Relaxed structures: In3Ga3Al2Sb8

In In3Ga3Al2Sb8, every Sb atom was replaced by N, P or As. Each began in the structure of In3Ga3Al2Sb8, and the atoms and the lattice relaxed within its symmetry.

In3Ga3Al2Sb8 (R3m), relaxed in PBEsol:
{"group": "R3m", "cell": {"a": 4.441, "c": 86.998}, "sites": [["Al", "3a", 0, 0, 0.251], ["Al", "3a", 0, 0, 0.7488], ["Ga", "3a", 0, 0, 0.6245], ["Ga", "3a", 0, 0, 0.8775], ["Ga", "3a", 0, 0, 0.9978], ["In", "3a", 0, 0, 0.1248], ["In", "3a", 0, 0, 0.3735], ["In", "3a", 0, 0, 0.5024], ["Sb", "3a", 0, 0, 0.0282], ["Sb", "3a", 0, 0, 0.157], ["Sb", "3a", 0, 0, 0.2817], ["Sb", "3a", 0, 0, 0.4059], ["Sb", "3a", 0, 0, 0.5347], ["Sb", "3a", 0, 0, 0.655], ["Sb", "3a", 0, 0, 0.7794], ["Sb", "3a", 0, 0, 0.9081]]}

In3Ga3Al2N8 (R3m), relaxed in r2SCAN:
{"group": "R3m", "cell": {"a": 3.282, "c": 65.124}, "sites": [["Al", "3a", 0, 0, 0.2521], ["Al", "3a", 0, 0, 0.7484], ["Ga", "3a", 0, 0, 0.624], ["Ga", "3a", 0, 0, 0.88], ["Ga", "3a", 0, 0, 0.9967], ["In", "3a", 0, 0, 0.1239], ["In", "3a", 0, 0, 0.373], ["In", "3a", 0, 0, 0.5037], ["N", "3a", 0, 0, 0.0261], ["N", "3a", 0, 0, 0.1567], ["N", "3a", 0, 0, 0.2809], ["N", "3a", 0, 0, 0.4066], ["N", "3a", 0, 0, 0.537], ["N", "3a", 0, 0, 0.6538], ["N", "3a", 0, 0, 0.777], ["N", "3a", 0, 0, 0.91]]}

In3Ga3Al2N8 (R3m), relaxed in PBEsol:
{"group": "R3m", "cell": {"a": 3.281, "c": 65.04}, "sites": [["Al", "3a", 0, 0, 0.252], ["Al", "3a", 0, 0, 0.7484], ["Ga", "3a", 0, 0, 0.624], ["Ga", "3a", 0, 0, 0.8799], ["Ga", "3a", 0, 0, 0.9967], ["In", "3a", 0, 0, 0.124], ["In", "3a", 0, 0, 0.3731], ["In", "3a", 0, 0, 0.5037], ["N", "3a", 0, 0, 0.0262], ["N", "3a", 0, 0, 0.1567], ["N", "3a", 0, 0, 0.2809], ["N", "3a", 0, 0, 0.4066], ["N", "3a", 0, 0, 0.5369], ["N", "3a", 0, 0, 0.6539], ["N", "3a", 0, 0, 0.7771], ["N", "3a", 0, 0, 0.9099]]}

In3Ga3Al2P8 (R3m), relaxed in r2SCAN:
{"group": "R3m", "cell": {"a": 3.977, "c": 78.263}, "sites": [["Al", "3a", 0, 0, 0.2513], ["Al", "3a", 0, 0, 0.7486], ["Ga", "3a", 0, 0, 0.6245], ["Ga", "3a", 0, 0, 0.8782], ["Ga", "3a", 0, 0, 0.9975], ["In", "3a", 0, 0, 0.1245], ["In", "3a", 0, 0, 0.3733], ["In", "3a", 0, 0, 0.5027], ["P", "3a", 0, 0, 0.0275], ["P", "3a", 0, 0, 0.1569], ["P", "3a", 0, 0, 0.2816], ["P", "3a", 0, 0, 0.4059], ["P", "3a", 0, 0, 0.5353], ["P", "3a", 0, 0, 0.6547], ["P", "3a", 0, 0, 0.7787], ["P", "3a", 0, 0, 0.9086]]}

In3Ga3Al2P8 (R3m), relaxed in PBEsol:
{"group": "R3m", "cell": {"a": 3.965, "c": 77.977}, "sites": [["Al", "3a", 0, 0, 0.2514], ["Al", "3a", 0, 0, 0.7487], ["Ga", "3a", 0, 0, 0.0025], ["Ga", "3a", 0, 0, 0.1219], ["Ga", "3a", 0, 0, 0.3755], ["In", "3a", 0, 0, 0.4973], ["In", "3a", 0, 0, 0.6267], ["In", "3a", 0, 0, 0.8754], ["P", "3a", 0, 0, 0.0915], ["P", "3a", 0, 0, 0.2212], ["P", "3a", 0, 0, 0.3453], ["P", "3a", 0, 0, 0.4647], ["P", "3a", 0, 0, 0.5941], ["P", "3a", 0, 0, 0.7184], ["P", "3a", 0, 0, 0.8431], ["P", "3a", 0, 0, 0.9724]]}

In3Ga3Al2As8 (R3m), relaxed in PBEsol:
{"group": "R3m", "cell": {"a": 4.117, "c": 80.876}, "sites": [["Al", "3a", 0, 0, 0.2513], ["Al", "3a", 0, 0, 0.7488], ["As", "3a", 0, 0, 0.0916], ["As", "3a", 0, 0, 0.2211], ["As", "3a", 0, 0, 0.3452], ["As", "3a", 0, 0, 0.465], ["As", "3a", 0, 0, 0.594], ["As", "3a", 0, 0, 0.7184], ["As", "3a", 0, 0, 0.8431], ["As", "3a", 0, 0, 0.9721], ["Ga", "3a", 0, 0, 0.0024], ["Ga", "3a", 0, 0, 0.122], ["Ga", "3a", 0, 0, 0.3755], ["In", "3a", 0, 0, 0.4975], ["In", "3a", 0, 0, 0.6266], ["In", "3a", 0, 0, 0.8754]]}

In3Ga3Al2As8 (R3m), held on the lattice of In3Ga3Al2Sb8, relaxed in r2SCAN:
{"group": "R3m", "cell": {"a": 4.457, "c": 87.443}, "sites": [["Al", "3a", 0, 0, 0.2509], ["Al", "3a", 0, 0, 0.7487], ["As", "3a", 0, 0, 0.0916], ["As", "3a", 0, 0, 0.2209], ["As", "3a", 0, 0, 0.3451], ["As", "3a", 0, 0, 0.4653], ["As", "3a", 0, 0, 0.5938], ["As", "3a", 0, 0, 0.7186], ["As", "3a", 0, 0, 0.8432], ["As", "3a", 0, 0, 0.9717], ["Ga", "3a", 0, 0, 0.0019], ["Ga", "3a", 0, 0, 0.122], ["Ga", "3a", 0, 0, 0.3754], ["In", "3a", 0, 0, 0.4981], ["In", "3a", 0, 0, 0.6268], ["In", "3a", 0, 0, 0.8759]]}

In3Ga3Al2As8 (R3m), held on the lattice of In3Ga3Al2Sb8, relaxed in PBEsol:
{"group": "R3m", "cell": {"a": 4.441, "c": 86.997}, "sites": [["Al", "3a", 0, 0, 0.2513], ["Al", "3a", 0, 0, 0.7491], ["As", "3a", 0, 0, 0.0283], ["As", "3a", 0, 0, 0.1568], ["As", "3a", 0, 0, 0.2814], ["As", "3a", 0, 0, 0.4062], ["As", "3a", 0, 0, 0.5346], ["As", "3a", 0, 0, 0.6549], ["As", "3a", 0, 0, 0.7792], ["As", "3a", 0, 0, 0.9083], ["Ga", "3a", 0, 0, 0.6246], ["Ga", "3a", 0, 0, 0.8779], ["Ga", "3a", 0, 0, 0.9981], ["In", "3a", 0, 0, 0.1242], ["In", "3a", 0, 0, 0.3733], ["In", "3a", 0, 0, 0.5019]]}
